Relaxed structures: Sr7H12Br2

One point defect at a time was put into Sr7H12Br2: H vacancy (14-fold site); Br vacancy (23-fold site); Br vacancy (15-fold site). The perfect cell has 63 atoms. Its lattice was held, and the atoms relaxed.

Sr7H12Br2 (P-6), relaxed in HSE06:
{"group": "P-6", "cell": {"a": 10.045, "c": 4.005}, "sites": [["Br", "1a", 0, 0, 0], ["Br", "1f", "2/3", "1/3", 0.5], ["H", "3j", 0.1796, 0.7875, 0], ["H", "3j", 0.395, 0.0899, 0], ["H", "3k", 0.1202, 0.5583, 0.5], ["H", "3k", 0.2833, 0.2269, 0.5], ["Sr", "1c", "1/3", "2/3", 0], ["Sr", "3j", 0.433, 0.3583, 0], ["Sr", "3k", 0.0506, 0.2744, 0.5]]}

Sr7H12Br2 (P-6), relaxed in PBEsol:
{"group": "P-6", "cell": {"a": 9.887, "c": 3.96}, "sites": [["Br", "1a", 0, 0, 0], ["Br", "1d", "1/3", "2/3", 0.5], ["H", "3j", 0.0902, 0.3951, 0], ["H", "3j", 0.3912, 0.2106, 0], ["H", "3k", 0.0556, 0.7738, 0.5], ["H", "3k", 0.5585, 0.4385, 0.5], ["Sr", "1e", "2/3", "1/3", 0], ["Sr", "3j", 0.0745, 0.6409, 0], ["Sr", "3k", 0.2737, 0.0505, 0.5]]}

Sr7H12Br2 (P-6), relaxed in r2SCAN+D3(BJ)-ATM:
{"group": "P-6", "cell": {"a": 9.993, "c": 3.986}, "sites": [["Br", "1a", 0, 0, 0], ["Br", "1f", "2/3", "1/3", 0.5], ["H", "3j", 0.1801, 0.7882, 0], ["H", "3j", 0.3949, 0.0903, 0], ["H", "3k", 0.1197, 0.5586, 0.5], ["H", "3k", 0.2829, 0.227, 0.5], ["Sr", "1c", "1/3", "2/3", 0], ["Sr", "3j", 0.4334, 0.3592, 0], ["Sr", "3k", 0.0501, 0.2737, 0.5]]}

A neutral H vacancy (14-fold site) in Sr7H12Br2 (P-6), 63-atom cell, spin-polarized, relaxed in HSE06:
62
Lattice="10.0454 0 0 -5.0227 8.6996 0 0 0 12.0158" pbc="T T T"
Sr 6.44 0.861 0.005
Sr 2.556 2.689 0.004
H 3.522 5.021 0.007
H 2.876 7.65 0.003
H 1.607 0.933 2.003
H 8.442 0.946 2.003
Br 5.029 2.895 2.003
Sr -0.869 3.407 2.003
H 1.7 3.832 2.003
H -2.579 5.302 2.003
Sr 2.458 6.236 2.003
Sr -1.666 7.746 2.003
H 0.843 8.256 2.003
H 3.932 0.535 4.007
Sr 6.44 0.861 4
H 0.173 2.411 4.014
Sr 2.556 2.689 4.002
H 7.62 3.128 4.017
H 3.522 5.021 3.998
Sr 6.091 5.12 4.037
Br -0.013 5.802 4.008
H -3.061 7.358 4.011
H 2.876 7.65 4.003
Sr -0.003 0.034 4.056
H 1.616 0.915 6.018
H 8.456 0.944 6.02
Br 5.021 2.89 6.013
Sr -0.864 3.417 6.016
H 1.71 3.828 6.008
H -2.552 5.308 6.024
Sr 2.507 6.238 6.007
H 5.006 6.845 6.032
Sr -1.631 7.749 6.011
H 0.858 8.263 6.007
H 3.945 0.535 8.011
Sr 6.451 0.864 8.011
H 0.168 2.389 8.011
Sr 2.551 2.681 8.011
H 7.61 3.144 8.011
H 3.517 5.013 8.011
Sr 6.068 5.152 8.011
Br 0.008 5.803 8.011
H -3.032 7.363 8.011
H 2.873 7.646 8.011
Sr -5.021 8.697 8.011
H 1.616 0.915 10.003
H 8.456 0.944 10.001
Br 5.021 2.89 10.008
Sr -0.864 3.417 10.005
H 1.71 3.828 10.013
H -2.552 5.308 9.997
Sr 2.507 6.238 10.014
H 5.006 6.845 9.99
Sr -1.631 7.749 10.01
H 0.858 8.263 10.014
Sr -0.003 0.034 11.965
H 3.932 0.535 12.014
H 0.173 2.411 12.007
H 7.62 3.128 12.004
Sr 6.091 5.12 11.984
Br -0.013 5.802 12.013
H -3.061 7.358 12.01

A neutral H vacancy (14-fold site) in Sr7H12Br2 (P-6), 63-atom cell, spin-polarized, relaxed in PBEsol:
62
Lattice="9.8867 0 0 -4.9433 8.5621 0 0 0 11.8801" pbc="T T T"
H 3.873 0.527 -0.001
Sr 6.343 0.851 0.004
Sr 2.517 2.64 0.003
H 3.467 4.94 0.007
H 2.832 7.513 0.004
H 1.562 0.943 1.98
H 8.296 0.901 1.98
Br 4.952 2.852 1.98
Sr -0.853 3.361 1.98
H 1.663 3.777 1.98
H -2.532 5.225 1.98
Sr 2.415 6.136 1.98
Sr -1.631 7.62 1.98
H 0.83 8.116 1.98
Sr -0.003 0.036 4.008
H 3.873 0.527 3.961
Sr 6.343 0.851 3.956
H 0.158 2.384 3.968
Sr 2.517 2.64 3.957
H 7.5 3.078 3.972
H 3.467 4.94 3.953
Sr 5.99 5.04 3.995
Br -0.013 5.71 3.963
H -3.001 7.249 3.962
H 2.832 7.513 3.956
Br 4.942 2.842 5.946
Sr -0.847 3.369 5.949
H 1.673 3.773 5.94
Sr 2.461 6.139 5.938
Sr -1.602 7.621 5.943
H 0.845 8.118 5.939
H 1.577 0.93 5.95
H 8.301 0.902 5.952
H -2.5 5.231 5.958
H 4.961 6.734 5.959
H 3.885 0.526 7.92
Sr 6.355 0.853 7.92
H 0.152 2.358 7.92
Sr 2.512 2.632 7.92
H 7.487 3.096 7.92
H 3.461 4.932 7.92
Sr 5.966 5.071 7.92
Br 0.009 5.712 7.92
H -2.972 7.253 7.92
H 2.829 7.508 7.92
Sr -4.941 8.56 7.92
H 1.577 0.93 9.89
H 8.301 0.902 9.888
Br 4.942 2.842 9.894
Sr -0.847 3.369 9.892
H 1.673 3.773 9.9
H -2.5 5.231 9.882
Sr 2.461 6.139 9.902
H 4.961 6.734 9.882
Sr -1.602 7.621 9.898
H 0.845 8.118 9.901
Sr -0.003 0.036 11.832
Sr 5.99 5.04 11.845
H 0.158 2.384 11.872
H 7.5 3.078 11.868
Br -0.013 5.71 11.877
H -3.001 7.249 11.879

A neutral H vacancy (14-fold site) in Sr7H12Br2 (P-6), 63-atom cell, spin-polarized, relaxed in r2SCAN:
62
Lattice="10.0486 0 0 -5.0243 8.7024 0 0 0 12.0117" pbc="T T T"
Sr 6.445 0.864 0.005
Sr 2.558 2.684 0.004
H 3.519 5.021 0.007
H 2.876 7.652 0.002
H 1.613 0.933 2.002
H 8.443 0.95 2.002
Br 5.031 2.895 2.002
Sr -0.868 3.413 2.002
H 1.701 3.832 2.002
H -2.583 5.306 2.002
Sr 2.457 6.237 2.002
Sr -1.662 7.745 2.002
H 0.845 8.26 2.002
H 3.938 0.532 4.006
Sr 6.445 0.864 3.999
H 0.173 2.412 4.013
Sr 2.558 2.684 4
H 7.623 3.134 4.016
H 3.519 5.021 3.997
Sr 6.088 5.123 4.036
Br -0.013 5.803 4.007
H -3.062 7.36 4.009
H 2.876 7.652 4.002
Sr -0.002 0.034 4.054
H 1.621 0.914 6.016
H 8.456 0.948 6.018
Br 5.023 2.891 6.011
Sr -0.864 3.423 6.014
H 1.71 3.827 6.006
H -2.554 5.311 6.022
Sr 2.502 6.238 6.005
H 5.005 6.843 6.03
Sr -1.627 7.748 6.009
H 0.86 8.265 6.005
H 3.951 0.532 8.008
Sr 6.457 0.868 8.008
H 0.168 2.39 8.008
Sr 2.553 2.677 8.008
H 7.612 3.15 8.008
H 3.513 5.012 8.008
Sr 6.064 5.155 8.008
Br 0.008 5.805 8.008
H -3.033 7.365 8.008
H 2.873 7.647 8.008
Sr -5.023 8.7 8.008
H 1.621 0.914 10
H 8.456 0.948 9.998
Br 5.023 2.891 10.005
Sr -0.864 3.423 10.001
H 1.71 3.827 10.01
H -2.554 5.311 9.993
Sr 2.502 6.238 10.011
H 5.005 6.843 9.986
Sr -1.627 7.748 10.006
H 0.86 8.265 10.011
Sr -0.002 0.034 11.961
H 3.938 0.532 12.01
H 0.173 2.412 12.003
H 7.623 3.134 12
Sr 6.088 5.123 11.979
Br -0.013 5.803 12.009
H -3.062 7.36 12.007

A neutral H vacancy (14-fold site) in Sr7H12Br2 (P-6), 63-atom cell, spin-polarized, relaxed in r2SCAN+D3(BJ)-ATM:
62
Lattice="9.9932 0 0 -4.9966 8.6543 0 0 0 11.9565" pbc="T T T"
Sr 6.413 0.859 0.004
Sr 2.542 2.667 0.004
H 3.501 4.992 0.007
H 2.863 7.604 0.002
H 1.6 0.934 1.993
H 8.393 0.938 1.993
Br 5.003 2.88 1.993
Sr -0.866 3.395 1.993
H 1.689 3.812 1.993
H -2.567 5.279 1.993
Sr 2.448 6.201 1.993
Sr -1.65 7.705 1.993
H 0.842 8.211 1.993
Sr -0.002 0.033 4.034
H 3.917 0.531 3.987
Sr 6.413 0.859 3.981
H 0.166 2.4 3.994
Sr 2.542 2.667 3.982
H 7.579 3.116 3.997
H 3.501 4.992 3.979
Sr 6.053 5.099 4.018
Br -0.013 5.772 3.988
H -3.041 7.324 3.99
H 2.863 7.604 3.984
H 1.609 0.917 5.988
H 8.404 0.937 5.99
Br 4.995 2.874 5.983
Sr -0.861 3.404 5.986
H 1.697 3.807 5.978
H -2.537 5.284 5.995
Sr 2.489 6.202 5.977
H 4.986 6.804 6.001
Sr -1.617 7.707 5.981
H 0.856 8.216 5.977
H 3.929 0.53 7.971
Sr 6.425 0.862 7.971
H 0.161 2.378 7.971
Sr 2.537 2.659 7.971
H 7.568 3.133 7.971
H 3.494 4.983 7.971
Sr 6.03 5.128 7.971
Br 0.008 5.773 7.971
H -3.013 7.329 7.971
H 2.86 7.599 7.971
Sr -4.995 8.652 7.971
H -2.537 5.284 9.948
H 4.986 6.804 9.941
H 1.609 0.917 9.954
H 8.404 0.937 9.952
Br 4.995 2.874 9.959
Sr -0.861 3.404 9.956
H 1.697 3.807 9.964
Sr 2.489 6.202 9.965
Sr -1.617 7.707 9.961
H 0.856 8.216 9.965
Sr -0.002 0.033 11.909
H 0.166 2.4 11.948
H 7.579 3.116 11.945
Sr 6.053 5.099 11.924
H 3.917 0.531 11.955
Br -0.013 5.772 11.954
H -3.041 7.324 11.952
